Crystal record: TiMnCuP (I41/amd)

The starting structure is that of TiCu2P (I41/amd), with the Cu on one of its sites replaced by Mn.

VASP relaxed the atoms and the lattice in PBE, with PBE PAW potentials (P, Ti_pv, Mn_pv, Cu), a 520 eV cutoff, Gaussian smearing of 0.1 eV and 7×7×7 k-points along the computed cell's own vectors. The spins are collinear and spin–orbit coupling is left out, so no moment has an orbital part. An atom's moment is the part within a sphere round it, so the atoms' moments needn't add up to the cell's. In a test, such moments on V to Ni lay typically 0.2 to 0.4 μB from measured ordered moments. In a test, a search of spin orders like the one below ended with antiparallel spins for three in four known antiferromagnets, and with parallel ones for seven in eight ferromagnets.

Computing times, on virtual CPUs of a shared Intel Xeon server
Method | k-points | Work | Runs | Total CPU time
PBE (VASP) | 7×7×7 | 1 cell of 16 atoms, relaxed | 5 | 3.8 h
A total includes any relaxation, mostly from another method's geometry, and further runs for band edges, spin states, other properties or references, whose cells and meshes can differ.

The PBE formation energy is against the pure elements, each relaxed by the same method, and has no fitted corrections. In a test on known compounds, such values lay typically 0.05 eV per atom from measured enthalpies, and over 0.18 in one case of ten. It doesn't show whether the crystal is stable against other compounds.

Net spin moment of the 16-atom cell: PBE gives 9.93 μB
Formation energy: PBE gives −0.549 eV/atom
Volume: PBE gives 13.14 Å³ per atom

In PBE the state given has parallel spins, and no gap or one of under 0.1 eV. Its spins started with sizes of 4 μB on Mn. The crystal was first relaxed from a start with parallel spins, and two other patterns of signs were then tried at that geometry. The first state is the one given. The nearest other had antiparallel spins that cancel, and lay 5 meV per atom of Mn above it. So small a difference leaves the true order open. The relaxation kept the symmetry of the atoms and their starting spins. Any distortions of under 0.02 Å were then averaged out.

The crystal is tetragonal, I41/amd (No. 141, origin choice 1), with a = 3.567 Å, c = 33.052 Å. These and the sites are of the conventional cell, and the computed one has 16 atoms.

Element | Site | Position | Spin moment in PBE (μB)
P | 8e | 0, 0, 0.2040 | −0.02
Ti | 8e | 0, 0, 0.2796 | −0.14
Mn | 8e | 0, 0, 0.4050 | 2.59
Cu | 8e | 0, 0, 0.0967 | 0.04